Orthorhombic InGa5P3As3 from first principles

The starting structure is that of GaAs (F-43m), with 1/6 of the Ga replaced by In and 1/2 of the As replaced by P in one ordered arrangement.

Method
VASP relaxed the cell in r2SCAN, with PBE PAW potentials (P, Ga_d, As, In_d), a 520 eV cutoff, Gaussian smearing of 0.1 eV. That geometry also served for the hybrid HSE06 (VASP). A copy was also relaxed with PBEsol (VASP).

Computing times, on virtual CPUs of a shared Intel Xeon server
Method | k-points | One run
r2SCAN (VASP) | 7×3×5 | not given
PBEsol (VASP) | 7×3×5 | not given
SCAN (GPAW) | 7×3×5 | 5.4 min on 4 CPUs
MN12-SX (VASP) | 4×2×3 | not given
HSE06 (VASP) | 8×4×6 | not given
One run is the wall time to compute the 12-atom cell from scratch, at fixed geometry with those k-points, plus any analysis of its bands, orbitals and charges, which differs between methods. HSE06 (VASP) takes its exact exchange from every second k-point along each axis.

The formation energy's elemental references include orthorhombic P.

Structure
The crystal is orthorhombic (Pmm2). Its primitive cell in fractional coordinates:
a, b, c = 3.978, 11.945, 5.641 Å; α, β, γ = 90°, 90°, 90°
P 0 0.1724 0.2573
P 0.5 0 0.7155
P 0 0.8276 0.2573
Ga 0 0.6688 0.0093
Ga 0.5 0.5 0.5091
Ga 0 0.3312 0.0093
Ga 0.5 0.1671 0.4914
Ga 0.5 0.8329 0.4914
As 0.5 0.6693 0.7563
As 0 0.5 0.2561
As 0.5 0.3307 0.7563
In 0 0 0.9911

Properties
Method | Band gap (eV) | Formation energy (eV/atom) | Volume per atom (Å³) | Bulk modulus (GPa)
r2SCAN | 1.28 | −0.456 | 22.34 | 78
HSE06 | 1.72 | n/a | n/a | n/a
PBEsol | 0.77 | −0.320 | 22.21 | 73

In r2SCAN the gap is direct. MS1 in the program VASP has no result, as its relaxation didn't settle in 14 steps.

Stability
At 0 K, PBEsol finds no imaginary vibration at the zone centre.